Crystal record: Au5Ag4Sb (P3m1)

This crystal was modelled from Au5In4Bi (P3m1; itself made from Au3In2 by substitution) by replacing In by Ag, then replacing Bi by Sb.

We optimised the atoms and lattice with plane-wave r2SCAN in our DFT code, keeping the symmetry. For comparison we relaxed it with PBEsol (our DFT code).

Computing times, on virtual CPUs of a shared AMD EPYC server
Method | k-points | One run
r2SCAN (our DFT code) | 8×8×3 | 75 s on 1 CPU
r2SCAN (VASP) | 8×8×3 | not given
PBEsol (our DFT code) | 8×8×3 | 50 s on 1 CPU
MS-PBEl (VASP) | 8×8×3 | not given
r2SCAN+SOC (our DFT code) | 8×8×3 | 89 s on 2 CPUs
HSE06 (our DFT code) | 8×8×3 | 66 s on 8 CPUs
HISS (our DFT code) | 8×8×3 | 80 s on 8 CPUs
One run is the wall time to compute the 10-atom cell from scratch, at fixed geometry with those k-points, plus any analysis of its bands, orbitals and charges, which differs between methods.

A machine-learned potential finds that this structure, once disturbed, distorts and gains at least 74 meV per atom. The density of states is a broadened average over interpolated bands, and can be 20% or more from the value at the Fermi level itself.

The crystal is trigonal (P3m1). Its primitive cell in fractional coordinates:
a, b, c = 4.544, 4.544, 11.472 Å; α, β, γ = 90°, 90°, 120°
Ag 0.6667 0.3333 0.1723
Ag 0.3333 0.6667 0.3165
Ag 0.6667 0.3333 0.6895
Ag 0.3333 0.6667 0.8283
Au 0.6667 0.3333 0.408
Au 0.3333 0.6667 0.077
Au 0 0 0.0045
Au 0.6667 0.3333 0.9266
Au 0 0 0.4954
Sb 0.3333 0.6667 0.5819

Formation energy (eV/atom): r2SCAN gives 0.101, PBEsol gives 0.133
Volume per atom (Å³): r2SCAN gives 20.52, PBEsol gives 19.82
Density of states at E_F (states/eV per atom): r2SCAN gives 0.25, PBEsol gives 0.27

It has no band gap in r2SCAN. It has none in HSE06 or HISS either. The machine-learned potential SevenNet-0 has no result, as it relaxes the crystal to another structure.

In r2SCAN it is unstable against its elements.